Relaxed structures: Au5Cu2InSn8

In Au5Cu2InSn8, one Cu atom in 4 was replaced by Zn or Pd. All runs used one cell of 32 atoms, in which the atoms and the lattice relaxed.

Au5Cu2InSn8 (P-1), relaxed in r2SCAN:
{"group": "P-1", "cell": {"a": 4.353, "b": 7.627, "c": 11.694, "alpha": 108.54, "beta": 100.72, "gamma": 90.02}, "sites": [["Au", "1a", 0, 0, 0], ["Au", "2i", 0.1332, 0.1381, 0.2664], ["Au", "2i", 0.3704, 0.3691, 0.7407], ["Cu", "2i", 0.2516, 0.2557, 0.5033], ["In", "1e", 0.5, 0.5, 0], ["Sn", "2i", 0.0731, 0.7575, 0.1464], ["Sn", "2i", 0.1942, 0.5266, 0.3879], ["Sn", "2i", 0.304, 0.9708, 0.6083], ["Sn", "2i", 0.4316, 0.7772, 0.8635]]}

Au5Cu2InSn8 (P-1), relaxed in PBEsol:
{"group": "P-1", "cell": {"a": 4.331, "b": 7.589, "c": 11.602, "alpha": 71.33, "beta": 79.26, "gamma": 89.96}, "sites": [["Au", "1a", 0, 0, 0], ["Au", "2i", 0.1329, 0.1383, 0.7343], ["Au", "2i", 0.3707, 0.3709, 0.2591], ["Cu", "2i", 0.2518, 0.2547, 0.497], ["In", "1e", 0.5, 0.5, 0], ["Sn", "2i", 0.073, 0.757, 0.8536], ["Sn", "2i", 0.1938, 0.5272, 0.6115], ["Sn", "2i", 0.3042, 0.9714, 0.3914], ["Sn", "2i", 0.4321, 0.7772, 0.1361]]}

Zn substituting for Cu in Au5Cu2InSn8 (P-1), 1 in 4, relaxed in r2SCAN:
32
Lattice="0.0074 8.7538 -0.0063 2.4326 4.3839 -7.2873 -11.4842 -2.1982 0.1338" pbc="T T T"
Sn -4.641 4.378 -6.991
Sn -4.676 8.748 -6.939
Au -6.345 2.193 -6.193
Au -6.345 6.559 -6.203
Sn -8.023 4.38 -5.553
Sn -8.039 8.751 -5.572
Sn 0.187 4.377 -5.5
Sn 0.156 8.754 -5.525
Cu -3.901 2.193 -5.345
Cu -3.897 6.568 -5.344
Au -1.419 6.576 -4.55
Au -1.424 10.935 -4.559
Sn -3.096 4.385 -3.835
Sn -3.157 8.757 -3.78
In -10.246 4.387 -3.512
In -10.258 8.732 -3.511
Sn -5.916 2.116 -3.414
Sn -5.911 6.624 -3.421
Au -7.625 -0.001 -2.576
Au -7.578 4.372 -2.596
Zn -5.155 4.37 -1.795
Cu -5.151 8.75 -1.789
Sn -9.204 2.197 -1.664
Sn -9.188 6.552 -1.661
Sn -1.038 2.191 -1.617
Sn -1.033 6.555 -1.62
Au -2.743 4.374 -0.985
Au -2.698 8.751 -0.977
Sn -4.392 2.126 -0.091
Sn -4.384 6.625 -0.1
Au -0.01 4.369 -0.026
Au 0.016 8.761 -0.034

Zn substituting for Cu in Au5Cu2InSn8 (P-1), 1 in 4, relaxed in PBEsol:
32
Lattice="0.0069 8.7059 -0.0041 2.4216 4.358 -7.2462 -11.3923 -2.1856 0.1461" pbc="T T T"
Sn -4.595 4.353 -6.946
Sn -4.629 8.7 -6.895
Au -6.293 6.521 -6.156
Au -6.293 2.18 -6.147
Sn -7.958 4.353 -5.509
Sn 0.192 4.352 -5.461
Sn -7.973 8.701 -5.522
Sn 0.163 8.706 -5.487
Cu -3.864 2.18 -5.315
Cu -3.861 6.532 -5.315
Au -1.406 6.541 -4.514
Au -1.409 10.872 -4.519
Sn -3.074 4.359 -3.812
Sn -3.13 8.708 -3.755
In -10.164 4.362 -3.478
In -10.174 8.684 -3.473
Sn -5.857 2.106 -3.381
Sn -5.854 6.586 -3.387
Au -7.56 -0.001 -2.56
Au -7.517 4.347 -2.584
Zn -5.11 4.348 -1.773
Cu -5.106 8.702 -1.766
Sn -9.13 2.185 -1.645
Sn -1.022 2.18 -1.603
Sn -9.113 6.514 -1.642
Sn -1.016 6.52 -1.607
Au -2.709 4.351 -0.976
Au -2.668 8.703 -0.968
Sn -4.359 2.115 -0.088
Sn -4.353 6.588 -0.094
Au -0.008 4.346 -0.021
Au 0.015 8.711 -0.029

Pd substituting for Cu in Au5Cu2InSn8 (P-1), 1 in 4, relaxed in r2SCAN:
32
Lattice="0.0013 8.6917 0.0056 2.3906 4.3413 -7.216 -11.5604 -2.1746 0.0417" pbc="T T T"
Au -9.168 2.167 -7.163
Au -9.135 6.512 -7.139
Sn -4.672 4.34 -6.961
Sn -4.73 8.688 -7.01
Au -6.394 2.175 -6.193
Au -6.403 6.506 -6.181
Sn -8.123 4.328 -5.586
Sn -8.121 8.698 -5.563
Sn 0.116 4.335 -5.468
Cu -3.954 2.17 -5.351
Cu -3.969 6.516 -5.352
Sn 0.134 8.694 -5.418
Au -1.523 6.524 -4.558
Au -1.499 10.853 -4.538
Sn -3.211 4.339 -3.755
Sn -3.256 8.692 -3.793
In -10.359 0.013 -3.57
In 1.138 6.495 -3.621
Sn -5.967 2.185 -3.389
Sn -5.97 6.505 -3.379
Au -7.806 4.344 -2.697
Au -7.67 -0.001 -2.607
Pd -5.217 4.344 -1.821
Cu -5.207 8.691 -1.82
Sn -9.297 2.153 -1.703
Sn -9.299 6.533 -1.705
Sn -1.021 2.149 -1.601
Sn -1.018 6.541 -1.579
Au -2.76 8.688 -0.998
Au -2.63 4.346 -0.945
Sn -4.436 2.193 -0.213
Sn -4.442 6.495 -0.203

Pd substituting for Cu in Au5Cu2InSn8 (P-1), 1 in 4, relaxed in PBEsol:
32
Lattice="0.0004 8.6448 0.0061 2.3848 4.3172 -7.1778 -11.4695 -2.1618 0.0626" pbc="T T T"
Au -9.084 2.155 -7.102
Au -9.051 6.48 -7.081
Sn -4.682 8.642 -6.958
Sn -4.627 4.316 -6.92
Au -6.342 2.165 -6.146
Au -6.349 6.471 -6.13
Sn -8.054 4.307 -5.537
Sn -8.046 8.65 -5.513
Sn 0.118 4.312 -5.436
Sn 0.143 8.648 -5.384
Cu -3.917 2.16 -5.319
Cu -3.929 6.479 -5.318
Au -1.502 6.488 -4.512
Au -1.482 10.795 -4.495
Sn -3.226 8.645 -3.768
Sn -3.185 4.316 -3.73
In 1.14 6.454 -3.603
In -10.271 0.018 -3.533
Sn -5.91 2.173 -3.355
Sn -5.914 6.47 -3.344
Au -7.732 4.321 -2.67
Au -7.605 -0.002 -2.594
Pd -5.17 4.321 -1.791
Cu -5.161 8.645 -1.795
Sn -9.219 2.142 -1.678
Sn -9.23 6.496 -1.686
Sn -1.004 2.139 -1.59
Sn -1.005 6.506 -1.572
Au -2.729 8.643 -0.988
Au -2.604 4.323 -0.937
Sn -4.4 2.179 -0.196
Sn -4.405 6.462 -0.187
